Relaxed structures: Cu2GeSe3

In Cu2GeSe3, one Se atom in 15 (next to 2 Cu and 2 Ge) was replaced by N, Si or Sn. All runs used one cell of 30 atoms, in which the atoms and the lattice relaxed.

N substituting for Se (next to 2 Cu and 2 Ge) in Cu2GeSe3 (Imm2), 1 in 15, relaxed in r2SCAN:
30
Lattice="5.765 5.8273 2.7506 5.765 -5.8273 2.7506 7.6874 0 -5.5027" pbc="T T T"
Se 9.507 0 -4.093
Cu 9.604 -1.962 -2.707
Cu 13.456 -1.942 -2.687
Cu 13.456 1.942 -2.687
Cu 9.604 1.962 -2.707
Se 7.571 -1.952 -1.479
Se 7.571 1.952 -1.479
Se 15.436 -1.954 -1.376
Se 15.436 1.954 -1.376
Se 11.524 -2.061 -1.343
Se 11.524 2.061 -1.343
Cu 11.521 -4.399 -0.306
Cu 11.521 4.399 -0.306
Ge 3.752 0 -0.171
Ge 7.673 0 -0.152
Ge 11.605 0 -0.158
Cu 7.655 -3.852 -0.013
Ge 15.717 0 -0.005
Ge 18.907 0 0.015
Cu 7.655 3.852 -0.013
N 17.306 0 1.042
Se 9.677 -3.883 1.232
Se 9.677 3.883 1.232
Se 5.757 -3.866 1.411
Se 5.719 0 1.395
Se 9.632 0 1.382
Se 13.565 0 1.373
Se 5.757 3.866 1.411
Cu 9.652 -2.02 2.71
Cu 9.652 2.02 2.71

N substituting for Se (next to 2 Cu and 2 Ge) in Cu2GeSe3 (Imm2), 1 in 15, relaxed in PBEsol (doubtful: it relaxed to a cell whose proportions differ from the given one's by over 8%):
30
Lattice="5.7558 5.7939 2.7164 5.7558 -5.7939 2.7164 7.6769 0 -5.4381" pbc="T T T"
Se 9.49 0 -4.012
Cu 9.587 -1.953 -2.666
Cu 13.426 -1.932 -2.653
Cu 13.426 1.932 -2.653
Cu 9.587 1.953 -2.666
Se 7.55 -1.958 -1.483
Se 7.55 1.958 -1.483
Se 15.41 -1.965 -1.385
Se 15.41 1.965 -1.385
Se 11.503 -2.089 -1.333
Se 11.503 2.089 -1.333
Cu 11.502 -4.38 -0.3
Cu 11.502 4.38 -0.3
Ge 3.743 0 -0.165
Ge 11.587 0 -0.159
Ge 7.662 0 -0.138
Cu 7.65 -3.828 -0.021
Ge 15.685 0 -0.009
Ge 18.892 0 0.018
Cu 7.65 3.828 -0.021
N 17.281 0 1.047
Se 9.671 -3.841 1.191
Se 9.671 3.841 1.191
Se 5.757 -3.825 1.375
Se 5.701 0 1.407
Se 9.626 0 1.392
Se 13.548 0 1.371
Se 5.757 3.825 1.375
Cu 9.641 -2.007 2.674
Cu 9.641 2.007 2.674

N substituting for Se (next to 2 Cu and 2 Ge) in Cu2GeSe3 (Imm2), 1 in 15, relaxed in r2SCAN+rVV10:
30
Lattice="5.7305 5.8021 2.7386 5.7305 -5.8021 2.7386 7.6419 0 -5.4799" pbc="T T T"
Se 9.45 0 -4.068
Cu 9.549 -1.955 -2.693
Cu 13.371 -1.933 -2.677
Cu 13.371 1.933 -2.677
Cu 9.549 1.955 -2.693
Se 7.521 -1.945 -1.476
Se 7.521 1.945 -1.476
Se 15.342 -1.95 -1.375
Se 15.342 1.95 -1.375
Se 11.455 -2.064 -1.328
Se 11.455 2.064 -1.328
Cu 11.45 -4.386 -0.305
Cu 11.45 4.386 -0.305
Ge 3.725 0 -0.172
Ge 11.536 0 -0.16
Ge 7.627 0 -0.147
Cu 7.61 -3.832 -0.021
Ge 15.619 0 -0.011
Ge 18.802 0 0.013
Cu 7.61 3.832 -0.021
N 17.204 0 1.034
Se 9.622 -3.862 1.222
Se 9.622 3.862 1.222
Se 5.728 -3.846 1.405
Se 5.678 0 1.394
Se 9.577 0 1.383
Se 13.487 0 1.368
Se 5.728 3.846 1.405
Cu 9.598 -2.013 2.696
Cu 9.598 2.013 2.696

N substituting for Se (next to 2 Cu and 2 Ge) in Cu2GeSe3 (Imm2), 1 in 15, relaxed in HSE06:
30
Lattice="5.7013 5.8628 2.7953 5.7013 -5.8628 2.7953 7.6014 0 -5.59" pbc="T T T"
Se 9.397 0 -4.202
Cu 9.503 -1.968 -2.752
Cu 9.503 1.968 -2.752
Cu 13.305 -1.946 -2.733
Cu 13.305 1.946 -2.733
Se 7.48 -1.944 -1.474
Se 7.48 1.944 -1.474
Se 15.268 -1.945 -1.361
Se 15.268 1.945 -1.361
Se 11.4 -2.036 -1.324
Se 11.4 2.036 -1.324
Cu 11.395 -4.46 -0.312
Cu 11.395 4.46 -0.312
Ge 3.705 0 -0.19
Ge 7.586 0 -0.173
Ge 11.481 0 -0.163
Cu 7.564 -3.878 -0.018
Ge 15.542 0 -0.028
Ge 18.697 0 -0.009
Cu 7.564 3.878 -0.018
N 17.114 0 1.016
Se 9.572 -3.927 1.285
Se 9.572 3.927 1.285
Se 5.65 0 1.369
Se 9.519 0 1.365
Se 13.425 0 1.365
Se 5.69 -3.909 1.469
Se 5.69 3.909 1.469
Cu 9.547 -2.032 2.751
Cu 9.547 2.032 2.751

Si substituting for Se (next to 2 Cu and 2 Ge) in Cu2GeSe3 (Imm2), 1 in 15, relaxed in r2SCAN:
30
Lattice="5.8937 5.8169 2.8044 5.8937 -5.8169 2.8044 7.8611 0 -5.6149" pbc="T T T"
Se 9.821 0 -4.257
Si 5.889 0 -4.086
Cu 9.842 -1.968 -2.853
Cu 9.842 1.968 -2.853
Se 11.787 -2.071 -1.479
Se 7.89 -1.985 -1.466
Se 15.685 -1.949 -1.491
Se 15.685 1.949 -1.491
Se 7.89 1.985 -1.466
Se 11.787 2.071 -1.479
Ge 3.904 0 -0.151
Ge 7.871 0 -0.159
Ge 11.81 0 -0.225
Ge 15.868 0 -0.105
Cu 7.866 -3.907 -0.032
Cu 11.794 -3.94 0.014
Cu 7.866 3.907 -0.032
Cu 11.794 3.94 0.014
Se 5.914 -3.875 1.322
Se 9.81 -3.832 1.349
Se 13.759 0 1.309
Se 9.81 3.832 1.349
Se 5.914 3.875 1.322
Se 5.883 0 1.384
Se 9.845 0 1.359
Cu 5.868 -1.973 2.762
Cu 9.816 -1.939 2.829
Cu 9.816 1.939 2.829
Cu 5.868 1.973 2.762
Ge 11.635 0 5.523

Si substituting for Se (next to 2 Cu and 2 Ge) in Cu2GeSe3 (Imm2), 1 in 15, relaxed in PBEsol (doubtful: it relaxed to a cell whose proportions differ from the given one's by over 8%):
30
Lattice="5.8719 5.7892 2.7717 5.8719 -5.7892 2.7717 7.8357 0 -5.5572" pbc="T T T"
Se 9.778 0 -4.189
Si 5.869 0 -4
Cu 9.809 -1.959 -2.83
Cu 9.809 1.959 -2.83
Se 11.746 -2.096 -1.488
Se 7.869 -1.997 -1.47
Se 15.63 -1.955 -1.498
Se 7.869 1.997 -1.47
Se 15.63 1.955 -1.498
Se 11.746 2.096 -1.488
Ge 7.845 0 -0.153
Ge 11.767 0 -0.246
Ge 3.89 0 -0.145
Ge 15.819 0 -0.103
Ge 19.417 0 -0.089
Cu 7.84 -3.892 -0.039
Cu 11.751 -3.899 0.035
Cu 7.84 3.892 -0.039
Cu 11.751 3.899 0.035
Se 5.896 -3.842 1.289
Se 9.77 -3.791 1.317
Se 13.714 0 1.302
Se 5.896 3.842 1.289
Se 9.77 3.791 1.317
Se 5.861 0 1.397
Se 9.82 0 1.364
Cu 5.843 -1.967 2.725
Cu 5.843 1.967 2.725
Cu 9.781 -1.925 2.793
Cu 9.781 1.925 2.793

Si substituting for Se (next to 2 Cu and 2 Ge) in Cu2GeSe3 (Imm2), 1 in 15, relaxed in r2SCAN+rVV10:
30
Lattice="5.8606 5.7905 2.7907 5.8606 -5.7905 2.7907 7.8191 0 -5.5921" pbc="T T T"
Se 9.768 0 -4.238
Si 5.858 0 -4.062
Cu 9.788 -1.957 -2.846
Cu 9.788 1.957 -2.846
Se 11.721 -2.067 -1.477
Se 7.85 -1.981 -1.462
Se 15.597 -1.943 -1.49
Se 15.597 1.943 -1.49
Se 7.85 1.981 -1.462
Se 11.721 2.067 -1.477
Ge 3.883 0 -0.153
Ge 7.828 0 -0.159
Ge 11.744 0 -0.23
Ge 15.783 0 -0.108
Cu 7.826 -3.892 -0.035
Cu 11.73 -3.917 0.016
Cu 7.826 3.892 -0.035
Cu 11.73 3.917 0.016
Se 5.884 -3.855 1.313
Se 9.756 -3.808 1.341
Se 13.683 0 1.3
Se 9.756 3.808 1.341
Se 5.884 3.855 1.313
Se 5.85 0 1.379
Se 9.793 0 1.355
Cu 5.832 -1.963 2.745
Cu 5.832 1.963 2.745
Cu 9.761 -1.927 2.816
Cu 9.761 1.927 2.816
Ge 11.567 0 5.498

Si substituting for Se (next to 2 Cu and 2 Ge) in Cu2GeSe3 (Imm2), 1 in 15, relaxed in HSE06:
30
Lattice="5.9263 5.8059 2.8415 5.9263 -5.8059 2.8415 7.8985 0 -5.6765" pbc="T T T"
Se 9.887 0 -4.364
Si 5.92 0 -4.173
Cu 9.897 -1.941 -2.883
Cu 9.897 1.941 -2.883
Se 7.938 -1.958 -1.462
Se 11.847 -2.021 -1.47
Se 15.772 -1.935 -1.478
Se 15.772 1.935 -1.478
Se 7.938 1.958 -1.462
Se 11.847 2.021 -1.47
Ge 3.933 0 -0.172
Ge 7.908 0 -0.172
Ge 11.862 0 -0.188
Ge 15.929 0 -0.125
Cu 7.891 -3.916 -0.018
Cu 7.891 3.916 -0.018
Cu 11.859 -3.926 0.064
Cu 11.859 3.926 0.064
Se 5.919 0 1.333
Se 9.881 0 1.335
Se 13.818 0 1.29
Se 5.938 -3.873 1.367
Se 9.853 -3.846 1.38
Se 9.853 3.846 1.38
Se 5.938 3.873 1.367
Cu 5.911 -1.947 2.812
Cu 5.911 1.947 2.812
Cu 9.872 -1.927 2.881
Cu 9.872 1.927 2.881
Ge 11.731 0 5.565

Sn substituting for Se (next to 2 Cu and 2 Ge) in Cu2GeSe3 (Imm2), 1 in 15, relaxed in r2SCAN:
30
Lattice="6.0043 5.8457 2.8013 6.0043 -5.8457 2.8013 8.0074 0 -5.6063" pbc="T T T"
Se 10.069 0 -4.289
Sn 5.997 0 -3.876
Cu 10.052 -1.978 -2.887
Cu 10.052 1.978 -2.887
Se 8.104 -1.993 -1.474
Se 12.015 -2.046 -1.507
Se 15.958 -1.962 -1.531
Se 8.104 1.993 -1.474
Se 12.015 2.046 -1.507
Se 15.958 1.962 -1.531
Ge 4.015 0 -0.156
Ge 8.021 0 -0.155
Ge 11.992 0 -0.224
Ge 16.057 0 -0.155
Cu 8 -3.938 -0.064
Cu 8 3.938 -0.064
Cu 12.018 -3.656 0.251
Cu 12.018 3.656 0.251
Se 6.025 -3.893 1.274
Se 10.009 0 1.346
Se 13.956 0 1.274
Se 6.025 3.893 1.274
Se 9.94 -3.838 1.351
Se 5.999 0 1.362
Se 9.94 3.838 1.351
Cu 5.979 -1.987 2.725
Cu 5.979 1.987 2.725
Cu 9.988 -1.919 2.834
Cu 9.988 1.919 2.834
Ge 11.96 0 5.466

Sn substituting for Se (next to 2 Cu and 2 Ge) in Cu2GeSe3 (Imm2), 1 in 15, relaxed in PBEsol (doubtful: it relaxed to a cell whose proportions differ from the given one's by over 8%):
30
Lattice="5.9743 5.8152 2.7721 5.9743 -5.8152 2.7721 7.968 0 -5.5491" pbc="T T T"
Se 10.006 0 -4.221
Sn 5.966 0 -3.794
Cu 10.001 -1.966 -2.86
Cu 10.001 1.966 -2.86
Se 11.954 -2.073 -1.514
Se 8.07 -2.006 -1.473
Se 15.881 -1.97 -1.533
Se 8.07 2.006 -1.473
Se 15.881 1.97 -1.533
Se 11.954 2.073 -1.514
Ge 11.93 0 -0.24
Cu 7.959 -3.922 -0.066
Ge 3.998 0 -0.148
Ge 7.98 0 -0.146
Ge 15.989 0 -0.148
Cu 7.959 3.922 -0.066
Cu 11.959 -3.619 0.264
Cu 11.959 3.619 0.264
Se 5.994 -3.857 1.246
Se 5.994 3.857 1.246
Se 9.884 -3.796 1.322
Se 13.894 0 1.272
Se 9.884 3.796 1.322
Se 5.974 0 1.382
Se 9.966 0 1.352
Cu 5.948 -1.982 2.698
Cu 5.948 1.982 2.698
Cu 9.94 -1.909 2.799
Cu 9.94 1.909 2.799
Ge 11.887 0 5.419

Sn substituting for Se (next to 2 Cu and 2 Ge) in Cu2GeSe3 (Imm2), 1 in 15, relaxed in r2SCAN+rVV10:
30
Lattice="5.9738 5.8158 2.788 5.9738 -5.8158 2.788 7.9665 0 -5.5793" pbc="T T T"
Se 10.017 0 -4.267
Sn 5.969 0 -3.844
Cu 10.001 -1.965 -2.877
Cu 10.001 1.965 -2.877
Se 8.068 -1.989 -1.467
Se 11.953 -2.044 -1.505
Se 15.874 -1.954 -1.527
Se 8.068 1.989 -1.467
Se 11.953 2.044 -1.505
Se 15.874 1.954 -1.527
Ge 3.997 0 -0.157
Ge 7.979 0 -0.154
Ge 11.928 0 -0.231
Ge 15.982 0 -0.151
Cu 7.961 -3.923 -0.065
Cu 7.961 3.923 -0.065
Cu 11.958 -3.63 0.259
Cu 11.958 3.63 0.259
Se 5.995 -3.87 1.266
Se 9.886 -3.812 1.345
Se 9.959 0 1.341
Se 13.885 0 1.265
Se 9.886 3.812 1.345
Se 5.995 3.87 1.266
Se 5.97 0 1.359
Cu 5.946 -1.977 2.71
Cu 5.946 1.977 2.71
Cu 9.937 -1.906 2.823
Cu 9.937 1.906 2.823
Ge 11.896 0 5.443

Sn substituting for Se (next to 2 Cu and 2 Ge) in Cu2GeSe3 (Imm2), 1 in 15, relaxed in HSE06:
30
Lattice="6.0228 5.8639 2.8277 6.0228 -5.8639 2.8277 8.0303 0 -5.6555" pbc="T T T"
Se 10.13 0 -4.388
Sn 6.016 0 -3.873
Cu 10.104 -1.975 -2.936
Cu 10.104 1.975 -2.936
Se 8.145 -1.964 -1.484
Se 12.051 -1.996 -1.494
Se 16.006 -1.939 -1.519
Se 16.006 1.939 -1.519
Se 8.145 1.964 -1.484
Se 12.051 1.996 -1.494
Ge 4.039 0 -0.193
Ge 8.04 0 -0.187
Ge 12.011 0 -0.214
Ge 16.092 0 -0.151
Cu 7.991 -3.952 -0.076
Cu 7.991 3.952 -0.076
Cu 12.056 -3.589 0.327
Cu 12.056 3.589 0.327
Se 13.966 0 1.243
Se 6.038 -3.924 1.318
Se 6.033 0 1.295
Se 10.019 0 1.306
Se 6.038 3.924 1.318
Se 9.957 -3.877 1.366
Se 9.957 3.877 1.366
Cu 6.012 -1.985 2.754
Cu 6.012 1.985 2.754
Cu 10.021 -1.921 2.874
Cu 10.021 1.921 2.874
Ge 12.01 0 5.517
